Relaxed structures: TiPtSe2Te2

In TiPtSe2Te2, one Se atom in 8 (next to 1 Pt and 2 Ti) was replaced by P or S. All runs used one cell of 24 atoms, in which the atoms and the lattice relaxed.

TiPtSe2Te2 (Pm), relaxed in rev-vdW-DF2 (Quantum ESPRESSO):
{"group": "Pm", "cell": {"a": 6.195, "b": 3.751, "c": 6.209, "beta": 90.28}, "sites": [["Pt", "1a", 0.9969, 0, 0.0313], ["Se", "1a", 0.7159, 0, 0.3517], ["Se", "1b", 0.7925, 0.5, 0.8393], ["Te", "1a", 0.2393, 0, 0.6646], ["Te", "1b", 0.2855, 0.5, 0.1633], ["Ti", "1b", 0.9699, 0.5, 0.4497]]}

P substituting for Se (next to 1 Pt and 2 Ti) in TiPtSe2Te2 (Pm), 1 in 8, relaxed in r2SCAN+D3(BJ) (VASP):
24
Lattice="-5.9848 0 6.1931 6.0525 0 6.2612 -6.0187 7.4764 -0.034" pbc="T T T"
Se -1.27 1.881 1.003
Te 1.505 0 2.047
Te -4.552 3.714 2.032
Ti -0.143 1.872 3.386
Ti -6.161 5.605 3.352
Se -1.669 0 4.054
Se -1.684 3.728 4.066
Te -4.31 1.868 5.188
Te 1.784 1.856 5.202
Te -4.235 5.621 5.168
Pt 0.046 0 6.048
Pt -5.996 3.761 6.033
Pt 0.023 3.715 6.067
Se -1.239 1.845 7.222
Se -7.258 5.632 7.188
Se -1.236 5.596 7.231
Te 1.516 0 8.291
Te -4.518 3.762 8.259
Ti -0.184 1.793 9.638
Ti -6.203 5.683 9.604
P -1.62 0 10.336
Se -1.651 3.748 10.293
Te -4.276 5.608 11.415
Pt 0.011 0 12.246

P substituting for Se (next to 1 Pt and 2 Ti) in TiPtSe2Te2 (Pm), 1 in 8, relaxed in rev-vdW-DF2 (Quantum ESPRESSO):
24
Lattice="-5.9506 0 6.1669 6.0473 0 6.263 -5.999 7.4951 -0.0481" pbc="T T T"
Se -1.275 1.886 1.02
Te -4.525 3.721 2.02
Te 1.523 0 2.053
Ti -0.118 1.872 3.415
Ti -6.117 5.623 3.367
Se -1.69 0 4.015
Se -1.707 3.733 4.027
Te -4.15 5.641 5.142
Te -4.236 1.873 5.167
Te 1.849 1.854 5.19
Pt 0.036 0 6.005
Pt 0.011 3.721 6.022
Pt -5.988 3.774 5.974
Se -1.233 1.847 7.224
Se -7.232 5.648 7.176
Se -1.227 5.609 7.235
Te -4.476 3.774 8.235
Te 1.536 0 8.283
Ti -0.151 1.808 9.65
Ti -6.15 5.687 9.602
Se -1.659 3.762 10.242
P -1.629 0 10.296
Te -4.188 5.622 11.382
Pt 0.016 0 12.203

S substituting for Se (next to 1 Pt and 2 Ti) in TiPtSe2Te2 (Pm), 1 in 8, relaxed in r2SCAN+D3(BJ) (VASP):
24
Lattice="-6.233 0 6.1998 6.2545 0 6.2179 -6.2437 7.46 -0.0091" pbc="T T T"
Se -1.284 1.867 0.968
Te 1.478 0 2.077
Te -4.773 3.717 2.076
Ti -0.204 1.869 3.371
Ti -6.448 5.591 3.362
Se -1.733 0 4.053
Se -1.719 3.748 4.056
Te -4.509 1.876 5.186
Te 1.729 1.851 5.183
Te -4.515 5.609 5.174
Pt -0.001 0 6.042
Pt -6.229 3.736 6.041
Pt 0.015 3.724 6.05
Se -1.287 1.859 7.194
Se -7.53 5.601 7.185
Se -1.274 5.593 7.177
Te 1.502 0 8.269
Te -4.762 3.743 8.285
Ti -0.202 1.818 9.598
Ti -6.446 5.642 9.589
S -1.563 0 10.295
Se -1.709 3.712 10.265
Te -4.498 5.584 11.395
Pt 0.036 0 12.247

S substituting for Se (next to 1 Pt and 2 Ti) in TiPtSe2Te2 (Pm), 1 in 8, relaxed in rev-vdW-DF2 (Quantum ESPRESSO):
24
Lattice="-6.1591 0 6.1733 6.215 0 6.2263 -6.1871 7.4762 -0.0265" pbc="T T T"
Se -1.286 1.873 0.987
Te 1.491 0 2.08
Te -4.707 3.725 2.061
Ti -0.179 1.872 3.406
Ti -6.366 5.605 3.38
Se -1.759 0 4.007
Se -1.742 3.755 4.014
Te -4.397 5.626 5.148
Te -4.391 1.881 5.163
Te 1.791 1.85 5.174
Pt -0.015 0 5.999
Pt -6.181 3.745 5.982
Pt 0.006 3.731 6.008
Se -1.273 1.863 7.204
Se -7.46 5.614 7.178
Se -1.258 5.603 7.187
Te 1.528 0 8.26
Te -4.679 3.752 8.26
Ti -0.161 1.819 9.628
Ti -6.349 5.657 9.601
Se -1.714 3.721 10.214
S -1.564 0 10.255
Te -4.363 5.595 11.363
Pt 0.045 0 12.2
